Relaxed structures: CuBr

In CuBr, a fraction x of the Cu atoms was replaced by Ag. Every composition used one cell of 8 atoms with 4 of these sites, and the atoms and the lattice relaxed.

CuBr (F-43m), relaxed in HSE06 (VASP):
{"group": "F-43m", "cell": {"a": 5.73}, "sites": [["Br", "4c", 0.25, 0.25, 0.25], ["Cu", "4a", 0, 0, 0]]}

CuBr (F-43m), relaxed in MS0 (VASP):
{"group": "F-43m", "cell": {"a": 5.644}, "sites": [["Br", "4c", 0.25, 0.25, 0.25], ["Cu", "4a", 0, 0, 0]]}

CuBr (F-43m), relaxed in LDA (SIESTA):
{"group": "F-43m", "cell": {"a": 5.543}, "sites": [["Br", "4c", 0.25, 0.25, 0.25], ["Cu", "4a", 0, 0, 0]]}

Cu3AgBr4 (P-43m), relaxed in HSE06 (VASP):
{"group": "P-43m", "cell": {"a": 5.873}, "sites": [["Ag", "1a", 0, 0, 0], ["Br", "4e", 0.2647, 0.2647, 0.2647], ["Cu", "3c", 0, 0.5, 0.5]]}

Cu3AgBr4 (P-43m), relaxed in MS0 (VASP):
{"group": "P-43m", "cell": {"a": 5.799}, "sites": [["Ag", "1a", 0, 0, 0], ["Br", "4e", 0.2659, 0.2659, 0.2659], ["Cu", "3c", 0, 0.5, 0.5]]}

Cu3AgBr4 (P-43m), relaxed in LDA (SIESTA):
{"group": "P-43m", "cell": {"a": 5.675}, "sites": [["Ag", "1a", 0, 0, 0], ["Br", "4e", 0.2648, 0.2648, 0.2648], ["Cu", "3c", 0, 0.5, 0.5]]}

CuAgBr2 (P-4m2), relaxed in HSE06 (VASP):
{"group": "P-4m2", "cell": {"a": 4.186, "c": 6.169}, "sites": [["Ag", "1a", 0, 0, 0], ["Br", "2g", 0, 0.5, 0.7199], ["Cu", "1c", 0.5, 0.5, 0.5]]}

CuAgBr2 (P-4m2), relaxed in MS0 (VASP):
{"group": "P-4m2", "cell": {"a": 4.082, "c": 6.287}, "sites": [["Ag", "1a", 0, 0, 0], ["Br", "2g", 0, 0.5, 0.7171], ["Cu", "1c", 0.5, 0.5, 0.5]]}

CuAgBr2 (P-4m2), relaxed in LDA (SIESTA):
{"group": "P-4m2", "cell": {"a": 4.016, "c": 6.049}, "sites": [["Ag", "1a", 0, 0, 0], ["Br", "2g", 0, 0.5, 0.7199], ["Cu", "1c", 0.5, 0.5, 0.5]]}

CuAg3Br4 (P-43m), relaxed in HSE06 (VASP):
{"group": "P-43m", "cell": {"a": 6.151}, "sites": [["Ag", "3d", 0, 0, 0.5], ["Br", "4e", 0.2658, 0.2658, 0.7342], ["Cu", "1b", 0.5, 0.5, 0.5]]}

CuAg3Br4 (P-43m), relaxed in r2SCAN (VASP):
{"group": "P-43m", "cell": {"a": 6.089}, "sites": [["Ag", "3d", 0, 0, 0.5], ["Br", "4e", 0.2675, 0.2675, 0.7325], ["Cu", "1b", 0.5, 0.5, 0.5]]}

CuAg3Br4 (P-43m), relaxed in MS0 (VASP):
{"group": "P-43m", "cell": {"a": 6.099}, "sites": [["Ag", "3d", 0, 0, 0.5], ["Br", "4e", 0.2678, 0.2678, 0.7322], ["Cu", "1b", 0.5, 0.5, 0.5]]}

CuAg3Br4 (P-43m), relaxed in LDA (SIESTA):
{"group": "P-43m", "cell": {"a": 5.937}, "sites": [["Ag", "3d", 0, 0, 0.5], ["Br", "4e", 0.266, 0.266, 0.734], ["Cu", "1b", 0.5, 0.5, 0.5]]}

AgBr (F-43m), relaxed in HSE06 (VASP):
{"group": "F-43m", "cell": {"a": 6.298}, "sites": [["Ag", "4a", 0, 0, 0], ["Br", "4c", 0.25, 0.25, 0.25]]}

AgBr (F-43m), relaxed in MS0 (VASP):
{"group": "F-43m", "cell": {"a": 6.26}, "sites": [["Ag", "4a", 0, 0, 0], ["Br", "4c", 0.25, 0.25, 0.25]]}

AgBr (F-43m), relaxed in LDA (SIESTA):
{"group": "F-43m", "cell": {"a": 6.073}, "sites": [["Ag", "4a", 0, 0, 0], ["Br", "4c", 0.25, 0.25, 0.25]]}
